Relaxed structures: Fe2Mn

A uniaxial stress strained Fe2Mn along [010]. Positive strain is tensile. The atoms and the rest of the lattice relaxed, so that the only stress is the imposed one.

Fe2Mn (C2/m), -1.5% uniaxial strain along [010], spin-polarized, relaxed in PBEsol:
{"group": "C2/m", "cell": {"a": 7.77, "b": 3.393, "c": 2.462, "beta": 107.59}, "sites": [["Fe", "4i", 0.1685, 0.5, 0.6632], ["Mn", "2a", 0, 0, 0]]}

Fe2Mn (C2/m), +1.5% uniaxial strain along [010], spin-polarized, relaxed in PBEsol:
{"group": "C2/m", "cell": {"a": 7.663, "b": 3.496, "c": 2.437, "beta": 107.03}, "sites": [["Fe", "4i", 0.1688, 0.5, 0.6637], ["Mn", "2a", 0, 0, 0]]}

Fe2Mn (C2/m), +3% uniaxial strain along [010], spin-polarized, relaxed in PBEsol:
{"group": "C2/m", "cell": {"a": 7.613, "b": 3.548, "c": 2.426, "beta": 106.68}, "sites": [["Fe", "4i", 0.1689, 0.5, 0.6639], ["Mn", "2a", 0, 0, 0]]}

Fe2Mn (C2/m), +3% uniaxial strain along [010], other dimensions held, spin-polarized, relaxed in PBEsol:
{"group": "C2/m", "cell": {"a": 7.715, "b": 3.548, "c": 2.449, "beta": 107.32}, "sites": [["Fe", "4i", 0.169, 0.5, 0.6632], ["Mn", "2a", 0, 0, 0]]}
